Computed properties of W2CuGa (Pmmm)

This crystal was built from V2CuGa (Pmmm) by replacing V by W.

How was it computed?
Our DFT code relaxed the cell in r2SCAN, with our DFT code's soft PAW datasets, plane waves to 500 eV, Gaussian smearing of 0.1 eV. A copy was also relaxed with the hybrid HSE06 (our DFT code).

Computing times, on virtual CPUs of a shared AMD EPYC server
Method | k-points | One run
r2SCAN (our DFT code) | 15×10×8 | 60 s on 1 CPU
MS2 (VASP) | 15×10×8 | not given
HSE06 (our DFT code) | 12×8×7 | 41 s on 4 CPUs
One run is the wall time to compute the 4-atom cell from scratch, at fixed geometry with those k-points, plus any analysis of its bands, orbitals and charges, which differs between methods.

A machine-learned potential finds that this structure, once disturbed, distorts and gains at least 32 meV per atom. The plasma energy is the unscreened one, from the bands' slopes on the Fermi surface, which was sampled on a fine grid of its own, and not on the k-mesh. It is not the plasmon's energy, which is shifted by transitions between bands. Among metals that have been measured, Drude fits to optical data mostly come within 10% of such values for simple and noble metals. They are up to about 40% lower for transition metals and their compounds, and lower still for strongly correlated ones. The mean over directions is a root mean square. Spin-orbit coupling can matter with W: in tests on metals with 5d elements, it lowered the plasma energy by 5% typically and 17% at most. The product ρλ of resistivity and mean free path follows from the Fermi surface alone, which was sampled on a fine grid of its own, and not on the k-mesh. It assumes one mean free path λ for all electrons, and gives neither ρ nor λ by itself. The smaller it is, the less resistivity a thin film's or wire's surfaces add. As a guide to real films it is rough: among metals that have been measured, fits to resistivity against thickness match it for some, and are larger for most, at times tenfold. The mean over directions is a harmonic one. Spin-orbit coupling can matter with W: in tests on W and Pt, it raised ρλ by 10 to 25%. HSE06 tends to make a metal's bands too wide and its moments too large, so a GGA is often nearer to measurement.

What does the calculation predict?
Method | Formation energy (eV/atom) | Volume per atom (Å³) | Drude plasma energy (mean over directions), in eV | Resistivity times mean free path, ρλ (mean over directions), in 10⁻¹⁶ Ω m²
r2SCAN | 0.295 | 14.49 | 6.13 | 9.33
HSE06 | 0.329 | 14.55 | n/a | n/a

It has no band gap in r2SCAN, and the states at the Fermi level are mainly W d. It has none in HSE06 either.

What is known of its stability?
At 0 K, r2SCAN finds it unstable, with imaginary vibration at the zone centre (down to 51i cm⁻¹). In r2SCAN it is unstable against its elements.

Where are the atoms?
The crystal is orthorhombic (Pmmm). Its primitive cell in extended XYZ format, in Å:
4
Lattice="2.6733 0 0 0 4.1066 0 0 0 5.2802" pbc="T T T"
W 0 0 1.315
W 0 0 3.965
Cu 1.337 2.053 0
Ga 1.337 2.053 2.64